Relaxed structures: In4GaAlAs6

In In4GaAlAs6, every As atom was replaced by P or Sb. Each began in the structure of In4GaAlAs6, and the atoms and the lattice relaxed within its symmetry.

In4GaAlAs6 (Cm), relaxed in TPSS (VASP):
{"group": "Cm", "cell": {"a": 18.545, "b": 4.245, "c": 8.49, "beta": 103.23}, "sites": [["Al", "2a", 0.4999, 0.5, 0.5], ["As", "2a", 0.0743, 0, 0.288], ["As", "2a", 0.0744, 0, 0.7866], ["As", "2a", 0.2499, 0.5, 0.125], ["As", "2a", 0.2501, 0.5, 0.6248], ["As", "2a", 0.4252, 0, 0.9626], ["As", "2a", 0.4262, 0, 0.463], ["Ga", "2a", 0.0001, 0, 0.0003], ["In", "2a", 0.1625, 0.5, 0.3312], ["In", "2a", 0.1626, 0.5, 0.8312], ["In", "2a", 0.3373, 0, 0.1692], ["In", "2a", 0.3375, 0, 0.6681]]}

In4GaAlP6 (Cm), relaxed in r2SCAN (VASP):
{"group": "Cm", "cell": {"a": 17.785, "b": 4.063, "c": 8.125, "beta": 103.2}, "sites": [["Al", "2a", 0.0001, 0, 0.5001], ["Ga", "2a", 0.4999, 0.5, 0.0003], ["In", "2a", 0.1623, 0.5, 0.8309], ["In", "2a", 0.1625, 0.5, 0.3315], ["In", "2a", 0.3375, 0, 0.1683], ["In", "2a", 0.3377, 0, 0.6691], ["P", "2a", 0.0737, 0.5, 0.5367], ["P", "2a", 0.0744, 0.5, 0.0373], ["P", "2a", 0.2499, 0, 0.8747], ["P", "2a", 0.2501, 0, 0.3751], ["P", "2a", 0.4259, 0.5, 0.2133], ["P", "2a", 0.4261, 0.5, 0.7129]]}

In4GaAlSb6 (Cm), relaxed in r2SCAN (VASP):
{"group": "Cm", "cell": {"a": 19.804, "b": 4.541, "c": 9.083, "beta": 103.26}, "sites": [["Al", "2a", 0, 0, 0.5001], ["Ga", "2a", 0.5, 0.5, 0.9994], ["In", "2a", 0.1633, 0.5, 0.331], ["In", "2a", 0.1635, 0.5, 0.8327], ["In", "2a", 0.3364, 0, 0.6683], ["In", "2a", 0.3369, 0, 0.1685], ["Sb", "2a", 0.076, 0, 0.2869], ["Sb", "2a", 0.0763, 0, 0.7889], ["Sb", "2a", 0.2497, 0.5, 0.6249], ["Sb", "2a", 0.2503, 0.5, 0.1254], ["Sb", "2a", 0.4239, 0, 0.4623], ["Sb", "2a", 0.4239, 0, 0.9617]]}

In4GaAlSb6 (Cm), relaxed in TPSS (VASP):
{"group": "Cm", "cell": {"a": 19.918, "b": 4.569, "c": 9.138, "beta": 103.26}, "sites": [["Al", "2a", 0.4999, 0.5, 0.4999], ["Ga", "2a", 0.0001, 0, 0.0003], ["In", "2a", 0.1631, 0.5, 0.8314], ["In", "2a", 0.1634, 0.5, 0.3317], ["In", "2a", 0.3367, 0, 0.1678], ["In", "2a", 0.3368, 0, 0.6689], ["Sb", "2a", 0.0759, 0.5, 0.5377], ["Sb", "2a", 0.076, 0.5, 0.0382], ["Sb", "2a", 0.2498, 0, 0.8748], ["Sb", "2a", 0.2502, 0, 0.3751], ["Sb", "2a", 0.424, 0.5, 0.2114], ["Sb", "2a", 0.4241, 0.5, 0.7128]]}

In4GaAlP6 (Cm), held on the lattice of In4GaAlAs6, relaxed in r2SCAN (VASP):
{"group": "Cm", "cell": {"a": 18.407, "b": 4.211, "c": 8.422, "beta": 103.23}, "sites": [["Al", "2a", 0.0002, 0, 0.5001], ["Ga", "2a", 0.4999, 0.5, 0], ["In", "2a", 0.1627, 0.5, 0.3317], ["In", "2a", 0.1627, 0.5, 0.8309], ["In", "2a", 0.3373, 0, 0.1685], ["In", "2a", 0.3374, 0, 0.6688], ["P", "2a", 0.0741, 0.5, 0.537], ["P", "2a", 0.075, 0.5, 0.0375], ["P", "2a", 0.25, 0, 0.3751], ["P", "2a", 0.25, 0, 0.8749], ["P", "2a", 0.4254, 0.5, 0.2135], ["P", "2a", 0.4254, 0.5, 0.712]]}

In4GaAlP6 (Cm), held on the lattice of In4GaAlAs6, relaxed in PBEsol (VASP):
{"group": "Cm", "cell": {"a": 18.347, "b": 4.207, "c": 8.413, "beta": 103.25}, "sites": [["Al", "2a", 0.0001, 0, 0.5], ["Ga", "2a", 0.4999, 0.5, 0], ["In", "2a", 0.1628, 0.5, 0.8311], ["In", "2a", 0.1628, 0.5, 0.3316], ["In", "2a", 0.3372, 0, 0.1684], ["In", "2a", 0.3373, 0, 0.6689], ["P", "2a", 0.0745, 0.5, 0.5372], ["P", "2a", 0.0751, 0.5, 0.0375], ["P", "2a", 0.25, 0, 0.875], ["P", "2a", 0.25, 0, 0.3751], ["P", "2a", 0.4252, 0.5, 0.2128], ["P", "2a", 0.4252, 0.5, 0.7124]]}
